Relaxed structures: TlPbI3

In TlPbI3, one Pb atom in 6 was replaced by Al, In or Bi. All runs used one cell of 30 atoms, in which the atoms and the lattice relaxed.

TlPbI3 (Cmcm), relaxed in LDA (CP2K):
{"group": "Cmcm", "cell": {"a": 4.513, "b": 14.693, "c": 11.493}, "sites": [["I", "4c", 0, 0.0845, 0.25], ["I", "8f", 0, 0.355, 0.0573], ["Pb", "4a", 0, 0, 0], ["Tl", "4c", 0, 0.2464, 0.75]]}

Al substituting for Pb in TlPbI3 (Cmcm), 1 in 6, relaxed in r2SCAN (VASP):
{"group": "C2/m", "cell": {"a": 15.163, "b": 13.863, "c": 11.799, "beta": 91.16}, "sites": [["Al", "2a", 0, 0, 0], ["I", "4i", 0.0554, 0, 0.2337], ["I", "4i", 0.1407, 0.5, 0.9429], ["I", "4i", 0.1434, 0.5, 0.5648], ["I", "8j", 0.0823, 0.337, 0.2517], ["I", "8j", 0.1343, 0.1553, 0.9508], ["I", "8j", 0.1431, 0.1679, 0.5586], ["Pb", "2c", 0, 0, 0.5], ["Pb", "4g", 0, 0.3311, 0], ["Pb", "4h", 0, 0.3345, 0.5], ["Tl", "4i", 0.242, 0, 0.7539], ["Tl", "8j", 0.2424, 0.1635, 0.2413]]}

Al substituting for Pb in TlPbI3 (Cmcm), 1 in 6, relaxed in PBEsol (VASP):
{"group": "C2/m", "cell": {"a": 14.793, "b": 13.608, "c": 11.579, "beta": 91.26}, "sites": [["Al", "2a", 0, 0, 0], ["I", "4i", 0.0573, 0, 0.2341], ["I", "4i", 0.1435, 0.5, 0.9432], ["I", "4i", 0.1469, 0.5, 0.5658], ["I", "8j", 0.0852, 0.339, 0.2521], ["I", "8j", 0.1364, 0.1553, 0.9506], ["I", "8j", 0.1456, 0.1686, 0.5589], ["Pb", "2c", 0, 0, 0.5], ["Pb", "4g", 0, 0.3315, 0], ["Pb", "4h", 0, 0.3352, 0.5], ["Tl", "4i", 0.2381, 0, 0.7537], ["Tl", "8j", 0.2448, 0.1641, 0.2406]]}

Al substituting for Pb in TlPbI3 (Cmcm), 1 in 6, relaxed in LDA (CP2K):
{"group": "C2/m", "cell": {"a": 14.527, "b": 13.447, "c": 11.455, "beta": 91.4}, "sites": [["Al", "2a", 0, 0, 0], ["I", "4i", 0.06, 0, 0.2353], ["I", "4i", 0.1449, 0.5, 0.9446], ["I", "4i", 0.1485, 0.5, 0.5645], ["I", "8j", 0.0841, 0.3384, 0.2523], ["I", "8j", 0.138, 0.1568, 0.9495], ["I", "8j", 0.1469, 0.1685, 0.5583], ["Pb", "2c", 0, 0, 0.5], ["Pb", "4g", 0, 0.3321, 0], ["Pb", "4h", 0, 0.3351, 0.5], ["Tl", "4i", 0.2402, 0, 0.7534], ["Tl", "8j", 0.2456, 0.1647, 0.2395]]}

In substituting for Pb in TlPbI3 (Cmcm), 1 in 6, relaxed in r2SCAN (VASP):
{"group": "C2/m", "cell": {"a": 15.184, "b": 13.947, "c": 11.86, "beta": 90.76}, "sites": [["I", "4i", 0.0664, 0, 0.2442], ["I", "4i", 0.1412, 0.5, 0.9426], ["I", "4i", 0.1424, 0.5, 0.5627], ["I", "8j", 0.0819, 0.3354, 0.2512], ["I", "8j", 0.1398, 0.1637, 0.9458], ["I", "8j", 0.1422, 0.1674, 0.5592], ["In", "2a", 0, 0, 0], ["Pb", "2c", 0, 0, 0.5], ["Pb", "4g", 0, 0.3327, 0], ["Pb", "4h", 0, 0.3343, 0.5], ["Tl", "4i", 0.2451, 0, 0.7525], ["Tl", "8j", 0.2472, 0.166, 0.2434]]}

In substituting for Pb in TlPbI3 (Cmcm), 1 in 6, relaxed in PBEsol (VASP):
{"group": "C2/m", "cell": {"a": 14.841, "b": 13.677, "c": 11.638, "beta": 91.37}, "sites": [["I", "4i", 0.0693, 0, 0.2451], ["I", "4i", 0.1436, 0.5, 0.944], ["I", "4i", 0.1453, 0.5, 0.565], ["I", "8j", 0.085, 0.3362, 0.2523], ["I", "8j", 0.1421, 0.1642, 0.9464], ["I", "8j", 0.1448, 0.1677, 0.5612], ["In", "2a", 0, 0, 0], ["Pb", "2c", 0, 0, 0.5], ["Pb", "4g", 0, 0.333, 0], ["Pb", "4h", 0, 0.3345, 0.5], ["Tl", "4i", 0.242, 0, 0.7556], ["Tl", "8j", 0.2499, 0.3336, 0.7594]]}

In substituting for Pb in TlPbI3 (Cmcm), 1 in 6, relaxed in LDA (CP2K):
{"group": "C2/m", "cell": {"a": 14.571, "b": 13.513, "c": 11.502, "beta": 91.0}, "sites": [["I", "4i", 0.0716, 0, 0.2461], ["I", "4i", 0.1447, 0.5, 0.9433], ["I", "4i", 0.1469, 0.5, 0.5615], ["I", "8j", 0.0841, 0.3364, 0.2517], ["I", "8j", 0.144, 0.1645, 0.9472], ["I", "8j", 0.1462, 0.1675, 0.5587], ["In", "2a", 0, 0, 0], ["Pb", "2c", 0, 0, 0.5], ["Pb", "4g", 0, 0.3331, 0], ["Pb", "4h", 0, 0.3344, 0.5], ["Tl", "4i", 0.2428, 0, 0.7534], ["Tl", "8j", 0.25, 0.1664, 0.2431]]}

Bi substituting for Pb in TlPbI3 (Cmcm), 1 in 6, relaxed in r2SCAN (VASP):
{"group": "C2/m", "cell": {"a": 15.115, "b": 13.946, "c": 12.147, "beta": 93.19}, "sites": [["Bi", "2a", 0, 0, 0], ["I", "4i", 0.0755, 0, 0.747], ["I", "4i", 0.1419, 0.5, 0.0684], ["I", "4i", 0.1422, 0.5, 0.449], ["I", "8j", 0.0792, 0.3341, 0.7549], ["I", "8j", 0.1387, 0.1601, 0.0642], ["I", "8j", 0.1401, 0.1691, 0.4441], ["Pb", "2c", 0, 0, 0.5], ["Pb", "4g", 0, 0.3346, 0], ["Pb", "4h", 0, 0.3333, 0.5], ["Tl", "4i", 0.2496, 0, 0.2674], ["Tl", "8j", 0.2447, 0.163, 0.731]]}

Bi substituting for Pb in TlPbI3 (Cmcm), 1 in 6, relaxed in PBEsol (VASP):
{"group": "C2/m", "cell": {"a": 14.8, "b": 13.721, "c": 11.849, "beta": 93.91}, "sites": [["Bi", "2a", 0, 0, 0], ["I", "4i", 0.0795, 0, 0.7527], ["I", "4i", 0.1436, 0.5, 0.448], ["I", "4i", 0.145, 0.5, 0.0699], ["I", "8j", 0.0835, 0.3336, 0.7564], ["I", "8j", 0.1409, 0.1611, 0.0675], ["I", "8j", 0.1414, 0.1687, 0.4447], ["Pb", "2c", 0, 0, 0.5], ["Pb", "4g", 0, 0.335, 0], ["Pb", "4h", 0, 0.3337, 0.5], ["Tl", "4i", 0.2475, 0, 0.2704], ["Tl", "8j", 0.2494, 0.1636, 0.7303]]}

Bi substituting for Pb in TlPbI3 (Cmcm), 1 in 6, relaxed in LDA (CP2K):
{"group": "C2/m", "cell": {"a": 14.512, "b": 13.555, "c": 11.697, "beta": 93.51}, "sites": [["Bi", "2a", 0, 0, 0], ["I", "4i", 0.0803, 0, 0.7505], ["I", "4i", 0.1449, 0.5, 0.4477], ["I", "4i", 0.1472, 0.5, 0.0656], ["I", "8j", 0.0829, 0.3338, 0.7556], ["I", "8j", 0.1427, 0.1686, 0.444], ["I", "8j", 0.1448, 0.1631, 0.0629], ["Pb", "2c", 0, 0, 0.5], ["Pb", "4g", 0, 0.3354, 0], ["Pb", "4h", 0, 0.3338, 0.5], ["Tl", "4i", 0.2473, 0, 0.2674], ["Tl", "8j", 0.2493, 0.3356, 0.2666]]}
